Relaxed structures: TiSnSe4

In TiSnSe4, every Se atom was replaced by S or Te. Each began in the structure of TiSnSe4, and the atoms and the lattice relaxed within its symmetry.

TiSnTe4 (Imma), relaxed in PBEsol (GPAW):
{"group": "Imma", "cell": {"a": 7.58, "b": 8.085, "c": 11.521}, "sites": [["Sn", "4b", 0, 0, 0.5], ["Te", "8h", 0, 0.0026, 0.2406], ["Te", "8i", 0.2179, 0.25, 0.0109], ["Ti", "4c", 0.25, 0.25, 0.25]]}

TiSnS4 (Imma), held on the lattice of TiSnSe4, relaxed in PBEsol (GPAW):
{"group": "Imma", "cell": {"a": 7.013, "b": 7.681, "c": 10.73}, "sites": [["S", "8h", 0, 0.0287, 0.2526], ["S", "8i", 0.2488, 0.25, 0.483], ["Sn", "4b", 0, 0, 0.5], ["Ti", "4c", 0.25, 0.25, 0.25]]}
